Relaxed structures: Ca2Cu8Al15Pb

A second Pb atom was put on Al sites at different distances from the first, in Pb-doped CaCu4Al8. All runs used one cell of 26 atoms, in which the atoms and the lattice relaxed.

Ca2Cu8Al15Pb (C2), relaxed in r2SCAN:
{"group": "C2", "cell": {"a": 10.337, "b": 8.783, "c": 10.331, "beta": 119.99}, "sites": [["Al", "2a", 0, 0.6579, 0], ["Al", "2b", 0, 0.3489, 0.5], ["Al", "2b", 0, 0.6497, 0.5], ["Al", "4c", 0.0017, 0.2204, 0.2598], ["Al", "4c", 0.0044, 0.7771, 0.2526], ["Al", "4c", 0.1534, 0.5014, 0.8221], ["Al", "4c", 0.155, 0.4998, 0.3324], ["Al", "4c", 0.2091, 0.0023, 0.8555], ["Al", "4c", 0.2213, 0.0008, 0.3601], ["Ca", "2a", 0, 0.9981, 0], ["Ca", "2b", 0, 0.9984, 0.5], ["Cu", "4c", 0.2326, 0.7499, 0.9971], ["Cu", "4c", 0.233, 0.752, 0.735], ["Cu", "4c", 0.2486, 0.2494, 0.5016], ["Cu", "4c", 0.2497, 0.2489, 0.7489], ["Pb", "2a", 0, 0.3426, 0]]}

Ca2Cu8Al15Pb (C2), relaxed in PBEsol:
{"group": "C2", "cell": {"a": 10.314, "b": 8.764, "c": 10.311, "beta": 119.99}, "sites": [["Al", "2a", 0, 0.6598, 0], ["Al", "2b", 0, 0.348, 0.5], ["Al", "2b", 0, 0.6506, 0.5], ["Al", "4c", 0.0019, 0.2196, 0.2597], ["Al", "4c", 0.0046, 0.7779, 0.2528], ["Al", "4c", 0.1545, 0.5012, 0.8237], ["Al", "4c", 0.1563, 0.4996, 0.3319], ["Al", "4c", 0.2082, 0.0022, 0.8551], ["Al", "4c", 0.2205, 0.0007, 0.3598], ["Ca", "2a", 0, 0.9983, 0], ["Ca", "2b", 0, 0.9984, 0.5], ["Cu", "4c", 0.2329, 0.7499, 0.997], ["Cu", "4c", 0.2332, 0.7517, 0.7353], ["Cu", "4c", 0.2485, 0.2493, 0.5016], ["Cu", "4c", 0.2496, 0.2491, 0.7491], ["Pb", "2a", 0, 0.3427, 0]]}

CaCu4Al7Pb (C2), close pair, relaxed in r2SCAN:
{"group": "C2", "cell": {"a": 10.52, "b": 8.826, "c": 10.456, "beta": 119.77}, "sites": [["Al", "2b", 0, 0.1496, 0.5], ["Al", "2b", 0, 0.8504, 0.5], ["Al", "4c", 0.1398, 0, 0.3593], ["Al", "4c", 0.1512, 0.5, 0.851], ["Al", "4c", 0.1626, 0, 0.817], ["Al", "4c", 0.1806, 0.5, 0.3375], ["Al", "4c", 0.242, 0.7233, 0.7379], ["Al", "4c", 0.242, 0.2767, 0.7379], ["Ca", "2a", 0, 0, 0], ["Ca", "2b", 0, 0.5, 0.5], ["Cu", "4c", 0.0002, 0.2523, 0.2668], ["Cu", "4c", 0.0002, 0.7476, 0.2668], ["Cu", "4c", 0.25, 0.7501, 0], ["Cu", "4c", 0.25, 0.25, 0.5], ["Pb", "2a", 0, 0.3359, 0], ["Pb", "2a", 0, 0.6641, 0]]}

CaCu4Al7Pb (C2), close pair, relaxed in PBEsol:
{"group": "C2", "cell": {"a": 10.497, "b": 8.813, "c": 10.433, "beta": 119.92}, "sites": [["Al", "2b", 0, 0.1503, 0.5], ["Al", "2b", 0, 0.8497, 0.5], ["Al", "4c", 0.1401, 0, 0.3592], ["Al", "4c", 0.1512, 0.5, 0.8509], ["Al", "4c", 0.1644, 0, 0.82], ["Al", "4c", 0.1774, 0.5, 0.3359], ["Al", "4c", 0.2423, 0.7221, 0.7377], ["Al", "4c", 0.2423, 0.2779, 0.7377], ["Ca", "2a", 0, 0, 0], ["Ca", "2b", 0, 0.5, 0.5], ["Cu", "4c", 0.0005, 0.7485, 0.7338], ["Cu", "4c", 0.0005, 0.2515, 0.7338], ["Cu", "4c", 0.2499, 0.7502, 0.9999], ["Cu", "4c", 0.25, 0.25, 0.5], ["Pb", "2a", 0, 0.3355, 0], ["Pb", "2a", 0, 0.6645, 0]]}

CaCu4Al7Pb (P1), middle pair, relaxed in r2SCAN:
26
Lattice="-4.4467 4.4658 2.6211 4.4586 4.4713 2.6316 4.4463 4.5016 -7.9265" pbc="T T T"
Cu 6.837 6.911 -6.399
Al 2.469 4.467 -5.283
Pb 3.018 8.995 -5.283
Al 4.476 6.361 -5.198
Al 5.865 8.973 -5.245
Cu 6.541 11.044 -3.971
Cu 2.233 6.585 -3.89
Al 1.346 4.496 -2.702
Ca 4.441 4.498 -2.661
Al 0.012 6.976 -2.661
Al 4.446 7.582 -2.624
Al 1.97 8.95 -2.57
Al 4.467 10.302 -2.565
Ca 4.434 13.382 -2.645
Cu 2.395 2.425 -1.545
Cu 2.211 6.726 -1.329
Cu 2.226 11.183 -1.295
Al 0.008 5.909 -0.123
Al 4.456 6.487 -0.115
Al 3.095 8.959 -0.062
Pb 0.028 3.03 -0.029
Al 2.574 4.523 -0.008
Cu 2.084 6.699 1.224
Cu 2.231 11.166 1.221
Al 1.88 8.992 2.511
Al 0.019 7.043 2.621

CaCu4Al7Pb (P1), middle pair, relaxed in PBEsol:
26
Lattice="-4.4413 4.4584 2.6128 4.4527 4.4649 2.6206 4.4436 4.49 -7.8899" pbc="T T T"
Cu 6.829 6.89 -6.38
Al 2.473 4.452 -5.256
Al 4.469 6.331 -5.178
Al 5.875 8.955 -5.234
Cu 6.539 11.022 -3.952
Cu 2.224 6.572 -3.876
Al 1.356 4.488 -2.674
Ca 4.436 4.491 -2.647
Al 0.012 6.973 -2.646
Al 4.44 7.558 -2.625
Al 1.963 8.93 -2.556
Al 4.461 10.289 -2.565
Ca 4.431 13.355 -2.629
Cu 2.385 2.415 -1.526
Cu 2.209 6.714 -1.32
Cu 2.225 11.16 -1.289
Al 0.009 5.916 -0.102
Al 4.451 6.476 -0.112
Pb 0.029 3.027 -0.019
Al 2.584 4.518 -0.008
Al 3.082 8.943 -0.046
Cu 2.092 6.69 1.228
Cu 2.229 11.145 1.222
Al 1.865 8.977 2.509
Pb -1.426 4.483 2.628
Al 0.019 7.036 2.613

CaCu4Al7Pb (P1), far pair, relaxed in r2SCAN:
26
Lattice="-4.4848 4.527 2.6042 4.4848 4.5183 2.6192 4.4672 4.4992 -7.7946" pbc="T T T"
Al 4.484 6.358 -5.258
Al 2.316 4.508 -5.206
Pb 3.031 8.992 -5.178
Cu 6.698 11.127 -3.96
Cu 6.506 6.817 -3.876
Cu 2.445 6.521 -3.799
Al 4.493 10.429 -2.669
Al 1.356 4.445 -2.578
Ca 4.479 4.528 -2.558
Pb 0.017 7.198 -2.63
Al 4.453 7.634 -2.502
Al 2.127 9.129 -2.433
Cu 2.273 2.381 -1.359
Cu 6.578 6.71 -1.291
Cu 2.376 6.771 -1.236
Al 0.012 3.132 -0.046
Al 2.462 4.545 -0.006
Al -0.005 5.876 0.058
Al 4.493 6.483 0.065
Al 3.132 8.965 0.089
Cu 2.215 6.759 1.304
Cu 2.258 2.429 1.377
Al 1.98 9.035 2.542
Al 1.387 4.53 2.571
Ca 4.443 4.557 2.559
Al 0.012 7.165 2.609

CaCu4Al7Pb (P1), far pair, relaxed in PBEsol:
26
Lattice="-4.4746 4.5105 2.5991 4.4781 4.5031 2.6179 4.4561 4.4821 -7.7797" pbc="T T T"
Al 2.313 4.49 -5.194
Al 4.472 6.312 -5.249
Pb 3.024 8.958 -5.165
Cu 6.499 6.791 -3.87
Cu 2.438 6.502 -3.79
Al 4.483 10.404 -2.66
Al 1.361 4.436 -2.572
Pb 0.017 7.18 -2.624
Ca 4.47 4.51 -2.549
Al 4.444 7.592 -2.512
Al 2.122 9.09 -2.426
Cu 2.263 2.369 -1.354
Cu 6.564 6.687 -1.289
Cu 2.372 6.751 -1.23
Al 0.01 3.11 -0.033
Al 2.466 4.53 -0.006
Al -0.007 5.866 0.062
Al 4.484 6.453 0.069
Al 3.122 8.945 0.092
Cu 2.215 6.736 1.306
Cu 2.252 2.416 1.372
Al 1.97 9.004 2.544
Al 1.402 4.514 2.571
Ca 4.437 4.541 2.554
Al 0.011 7.149 2.605
Cu 2.229 6.61 3.832
